Crystal record: Sr4Cr2C (I41/amd)

This crystal was modelled from Sr4In2N (I41/amd) by replacing N by C, then replacing In by Cr.

How was it computed?
The geometry is from r2SCAN (VASP, 520 eV cutoff) under symmetry constraints. Values from PBEsol (VASP) follow a separate relaxation.

Computing times, on virtual CPUs of a shared Intel Xeon server
Method | k-points | One run
r2SCAN (VASP) | 6×6×6 | 41 min on 16 CPUs
PBEsol (VASP) | 6×6×6 | 7.7 min on 16 CPUs
MS-PBEl (VASP) | 6×6×6 | 24 min on 12 CPUs
One run is the wall time to compute the 14-atom cell from scratch, at fixed geometry with those k-points, plus any analysis of its bands, orbitals and charges, which differs between methods.

The formation energy's elemental references include diamond-cubic C. Bulk Sr4Cr2C was computed with parallel spins. At its relaxed geometry under PBEsol, one antiparallel start ends about 155 meV per magnetic atom lower, so the moment, gap and stability given are not the ground state's.

Where are the atoms?
The crystal is tetragonal (I41/amd). Its primitive cell in POSCAR format:
Sr4Cr2C
1.0
0 -5.4576 0
-5.4576 0 0
2.7288 -2.7288 -15.839
C Sr Cr
2 8 4
Direct
0.25 0.25 0.5
0.5 0.5 0
0.751 0.249 0.498
0.999 0.501 0.002
0.501 0.999 0.998
0.249 0.751 0.502
0.4181 0.5819 0.1637
0.3319 0.1681 0.3363
0.1681 0.3319 0.6637
0.5819 0.4181 0.8363
0.9037 0.0963 0.1926
0.8463 0.6537 0.3074
0.6537 0.8463 0.6926
0.0963 0.9037 0.8074

What is known of its stability?
At 0 K, the machine-learned potential SevenNet-l3i5 finds it unstable, with imaginary vibration in a supercell of 56 atoms (down to 34i cm⁻¹). In r2SCAN it is unstable against its elements.

What does the calculation predict?
Property | Method and value
Formation energy (eV/atom) | r2SCAN gives 0.495, PBEsol gives 0.806
Spin moment per atom (μB) | r2SCAN gives 1.57, PBEsol gives 1.51
Volume per atom (Å³) | r2SCAN gives 33.70, PBEsol gives 31.79

It has no band gap in r2SCAN, and the states at the Fermi level are mainly Sr d, Cr d and C p.